Relaxed structures: Al7P4As2Sb

One point defect at a time was put into Al7P4As2Sb: As-on-Al antisite (site 7 of 7); P vacancy (site 3 of 4). The perfect cell has 56 atoms. Its lattice was held, and the atoms relaxed.

Al7P4As2Sb (R3m), relaxed in r2SCAN:
{"group": "R3m", "cell": {"a": 3.98, "c": 68.444}, "sites": [["Al", "3a", 0, 0, 0.1389], ["Al", "3a", 0, 0, 0.2874], ["Al", "3a", 0, 0, 0.4267], ["Al", "3a", 0, 0, 0.5726], ["Al", "3a", 0, 0, 0.7145], ["Al", "3a", 0, 0, 0.8606], ["Al", "3a", 0, 0, 0.9997], ["As", "3a", 0, 0, 0.0355], ["As", "3a", 0, 0, 0.6085], ["P", "3a", 0, 0, 0.3221], ["P", "3a", 0, 0, 0.4614], ["P", "3a", 0, 0, 0.7492], ["P", "3a", 0, 0, 0.8952], ["Sb", "3a", 0, 0, 0.1776]]}

Al7P4As2Sb (R3m), relaxed in PBEsol:
{"group": "R3m", "cell": {"a": 3.973, "c": 68.332}, "sites": [["Al", "3a", 0, 0, 0.1388], ["Al", "3a", 0, 0, 0.2875], ["Al", "3a", 0, 0, 0.4267], ["Al", "3a", 0, 0, 0.5726], ["Al", "3a", 0, 0, 0.7145], ["Al", "3a", 0, 0, 0.8606], ["Al", "3a", 0, 0, 0.9996], ["As", "3a", 0, 0, 0.0356], ["As", "3a", 0, 0, 0.6085], ["P", "3a", 0, 0, 0.3222], ["P", "3a", 0, 0, 0.4614], ["P", "3a", 0, 0, 0.7492], ["P", "3a", 0, 0, 0.8952], ["Sb", "3a", 0, 0, 0.1775]]}

Al7P4As2Sb (R3m), relaxed in r2SCAN+D4:
{"group": "R3m", "cell": {"a": 3.967, "c": 68.216}, "sites": [["Al", "3a", 0, 0, 0.0004], ["Al", "3a", 0, 0, 0.1394], ["Al", "3a", 0, 0, 0.2855], ["Al", "3a", 0, 0, 0.4274], ["Al", "3a", 0, 0, 0.5733], ["Al", "3a", 0, 0, 0.7126], ["Al", "3a", 0, 0, 0.8611], ["As", "3a", 0, 0, 0.3915], ["As", "3a", 0, 0, 0.9645], ["P", "3a", 0, 0, 0.1048], ["P", "3a", 0, 0, 0.2508], ["P", "3a", 0, 0, 0.5385], ["P", "3a", 0, 0, 0.6778], ["Sb", "3a", 0, 0, 0.8224]]}

A neutral As-on-Al antisite (site 7 of 7) in Al7P4As2Sb (R3m), 56-atom cell, relaxed in r2SCAN:
{"group": "R3m", "cell": {"a": 7.96, "c": 68.444}, "sites": [["Al", "3a", 0, 0, 0.0005], ["Al", "3a", 0, 0, 0.1397], ["Al", "3a", 0, 0, 0.4273], ["Al", "3a", 0, 0, 0.5732], ["Al", "3a", 0, 0, 0.7134], ["Al", "3a", 0, 0, 0.8603], ["Al", "9b", 0.0004, 0.5002, 0.7127], ["Al", "9b", 0.0012, 0.5006, 0.1393], ["Al", "9b", 0.0014, 0.5007, 0.5727], ["Al", "9b", 0.1667, 0.3335, 0.1943], ["Al", "9b", 0.167, 0.3341, 0.761], ["Al", "9b", 0.1677, 0.3354, 0.3343], ["Al", "9b", 0.168, 0.336, 0.6186], ["As", "3a", 0, 0, 0.2854], ["As", "3a", 0, 0, 0.3915], ["As", "3a", 0, 0, 0.9645], ["As", "9b", 0.1672, 0.3345, 0.7251], ["As", "9b", 0.1749, 0.3499, 0.2986], ["P", "3a", 0, 0, 0.1051], ["P", "3a", 0, 0, 0.2484], ["P", "3a", 0, 0, 0.5385], ["P", "3a", 0, 0, 0.6789], ["P", "9b", 0.0003, 0.5001, 0.678], ["P", "9b", 0.0005, 0.5003, 0.1048], ["P", "9b", 0.002, 0.501, 0.538], ["P", "9b", 0.1669, 0.3339, 0.584], ["Sb", "3a", 0, 0, 0.8218], ["Sb", "9b", 0.1669, 0.3339, 0.1557]]}

A neutral As-on-Al antisite (site 7 of 7) in Al7P4As2Sb (R3m), 56-atom cell, relaxed in PBEsol:
{"group": "R3m", "cell": {"a": 7.945, "c": 68.332}, "sites": [["Al", "3a", 0, 0, 0.0005], ["Al", "3a", 0, 0, 0.1395], ["Al", "3a", 0, 0, 0.4274], ["Al", "3a", 0, 0, 0.5731], ["Al", "3a", 0, 0, 0.713], ["Al", "3a", 0, 0, 0.8613], ["Al", "9b", 0, 0.5, 0.1394], ["Al", "9b", 0.0009, 0.5005, 0.5732], ["Al", "9b", 0.1667, 0.3335, 0.0458], ["Al", "9b", 0.1668, 0.3336, 0.1946], ["Al", "9b", 0.167, 0.3339, 0.7608], ["Al", "9b", 0.1676, 0.3352, 0.3341], ["Al", "9b", 0.1695, 0.339, 0.6181], ["As", "3a", 0, 0, 0.2859], ["As", "3a", 0, 0, 0.3915], ["As", "3a", 0, 0, 0.9646], ["As", "9b", 0.1672, 0.3344, 0.7249], ["As", "9b", 0.1758, 0.3516, 0.298], ["P", "3a", 0, 0, 0.1049], ["P", "3a", 0, 0, 0.2504], ["P", "3a", 0, 0, 0.5385], ["P", "3a", 0, 0, 0.6784], ["P", "9b", 0, 0.5, 0.1048], ["P", "9b", 0.0001, 0.5, 0.2504], ["P", "9b", 0.1667, 0.3335, 0.011], ["P", "9b", 0.167, 0.334, 0.8719], ["Sb", "3a", 0, 0, 0.8226], ["Sb", "9b", 0.1668, 0.3336, 0.1559]]}

A neutral As-on-Al antisite (site 7 of 7) in Al7P4As2Sb (R3m), 56-atom cell, relaxed in r2SCAN+D4:
{"group": "R3m", "cell": {"a": 7.934, "c": 68.216}, "sites": [["Al", "3a", 0, 0, 0.1397], ["Al", "3a", 0, 0, 0.2866], ["Al", "3a", 0, 0, 0.4268], ["Al", "3a", 0, 0, 0.5727], ["Al", "3a", 0, 0, 0.8604], ["Al", "3a", 0, 0, 0.9995], ["Al", "9b", 0.0001, 0.5001, 0.139], ["Al", "9b", 0.0008, 0.5004, 0.5724], ["Al", "9b", 0.002, 0.501, 0.999], ["Al", "9b", 0.0028, 0.5014, 0.7148], ["Al", "9b", 0.1669, 0.3338, 0.6206], ["Al", "9b", 0.1673, 0.3347, 0.194], ["Al", "9b", 0.1674, 0.3348, 0.7606], ["As", "3a", 0, 0, 0.0355], ["As", "3a", 0, 0, 0.6086], ["As", "3a", 0, 0, 0.7145], ["As", "9b", 0.0012, 0.5006, 0.6082], ["As", "9b", 0.0166, 0.5083, 0.0347], ["P", "3a", 0, 0, 0.3211], ["P", "3a", 0, 0, 0.4615], ["P", "3a", 0, 0, 0.7516], ["P", "3a", 0, 0, 0.8949], ["P", "9b", 0.0005, 0.5003, 0.7494], ["P", "9b", 0.1668, 0.3336, 0.6553], ["P", "9b", 0.167, 0.3339, 0.2286], ["P", "9b", 0.1676, 0.3353, 0.7953], ["Sb", "3a", 0, 0, 0.1782], ["Sb", "9b", 0.0006, 0.5003, 0.1776]]}

A neutral P vacancy (site 3 of 4) in Al7P4As2Sb (R3m), 56-atom cell, spin-polarized, relaxed in r2SCAN:
{"group": "R3m", "cell": {"a": 7.96, "c": 68.444}, "sites": [["Al", "3a", 0, 0, 0.0668], ["Al", "3a", 0, 0, 0.2126], ["Al", "3a", 0, 0, 0.3619], ["Al", "3a", 0, 0, 0.4991], ["Al", "3a", 0, 0, 0.6409], ["Al", "3a", 0, 0, 0.7852], ["Al", "3a", 0, 0, 0.9272], ["Al", "9b", 0.001, 0.5005, 0.2122], ["Al", "9b", 0.0027, 0.5013, 0.0734], ["Al", "9b", 0.0034, 0.5017, 0.6398], ["Al", "9b", 0.0047, 0.5024, 0.7843], ["Al", "9b", 0.167, 0.3339, 0.8332], ["Al", "9b", 0.1672, 0.3345, 0.261], ["Al", "9b", 0.1722, 0.3445, 0.6973], ["As", "3a", 0, 0, 0.4628], ["As", "3a", 0, 0, 0.8912], ["As", "9b", 0.167, 0.334, 0.225], ["As", "9b", 0.167, 0.334, 0.7973], ["P", "3a", 0, 0, 0.1778], ["P", "3a", 0, 0, 0.6059], ["P", "3a", 0, 0, 0.7506], ["P", "9b", 0.0006, 0.5003, 0.0389], ["P", "9b", 0.0011, 0.5006, 0.6052], ["P", "9b", 0.0012, 0.5006, 0.1774], ["P", "9b", 0.0088, 0.5044, 0.7494], ["Sb", "3a", 0, 0, 0.3228], ["Sb", "9b", 0.1684, 0.3367, 0.6577]]}

A neutral P vacancy (site 3 of 4) in Al7P4As2Sb (R3m), 56-atom cell, spin-polarized, relaxed in PBEsol:
{"group": "R3m", "cell": {"a": 7.945, "c": 68.332}, "sites": [["Al", "3a", 0, 0, 0.0658], ["Al", "3a", 0, 0, 0.2126], ["Al", "3a", 0, 0, 0.3625], ["Al", "3a", 0, 0, 0.4987], ["Al", "3a", 0, 0, 0.6412], ["Al", "3a", 0, 0, 0.7849], ["Al", "3a", 0, 0, 0.9271], ["Al", "9b", 0.0014, 0.5007, 0.212], ["Al", "9b", 0.0033, 0.5017, 0.0733], ["Al", "9b", 0.0054, 0.5027, 0.6398], ["Al", "9b", 0.0056, 0.5028, 0.7839], ["Al", "9b", 0.167, 0.3341, 0.8331], ["Al", "9b", 0.1674, 0.3349, 0.2611], ["Al", "9b", 0.1779, 0.3558, 0.6986], ["As", "3a", 0, 0, 0.4623], ["As", "3a", 0, 0, 0.891], ["As", "9b", 0.1671, 0.3341, 0.7972], ["As", "9b", 0.1671, 0.3342, 0.225], ["P", "3a", 0, 0, 0.1778], ["P", "3a", 0, 0, 0.6061], ["P", "3a", 0, 0, 0.7503], ["P", "9b", 0.0014, 0.5007, 0.6051], ["P", "9b", 0.0016, 0.5008, 0.1772], ["P", "9b", 0.0111, 0.5055, 0.749], ["P", "9b", 0.1672, 0.3343, 0.372], ["Sb", "3a", 0, 0, 0.3231], ["Sb", "9b", 0.1687, 0.3375, 0.6586]]}

A neutral P vacancy (site 3 of 4) in Al7P4As2Sb (R3m), 56-atom cell, spin-polarized, relaxed in r2SCAN+D4:
{"group": "R3m", "cell": {"a": 7.934, "c": 68.216}, "sites": [["Al", "3a", 0, 0, 0.0728], ["Al", "3a", 0, 0, 0.2149], ["Al", "3a", 0, 0, 0.359], ["Al", "3a", 0, 0, 0.501], ["Al", "3a", 0, 0, 0.6381], ["Al", "3a", 0, 0, 0.7874], ["Al", "3a", 0, 0, 0.9335], ["Al", "9b", 0.0006, 0.5003, 0.5001], ["Al", "9b", 0.0013, 0.5006, 0.0723], ["Al", "9b", 0.0126, 0.5063, 0.6359], ["Al", "9b", 0.1672, 0.3345, 0.1211], ["Al", "9b", 0.168, 0.3361, 0.2599], ["Al", "9b", 0.1685, 0.3369, 0.6935], ["Al", "9b", 0.1692, 0.3383, 0.5491], ["As", "3a", 0, 0, 0.1088], ["As", "3a", 0, 0, 0.5374], ["As", "9b", 0.0007, 0.5004, 0.1083], ["As", "9b", 0.0007, 0.5004, 0.536], ["P", "3a", 0, 0, 0.2495], ["P", "3a", 0, 0, 0.394], ["P", "3a", 0, 0, 0.8221], ["P", "9b", 0.1669, 0.3338, 0.2945], ["P", "9b", 0.1673, 0.3345, 0.7282], ["P", "9b", 0.1673, 0.3347, 0.1559], ["P", "9b", 0.1714, 0.3428, 0.584], ["Sb", "3a", 0, 0, 0.6772], ["Sb", "9b", 0.0038, 0.5019, 0.6755]]}
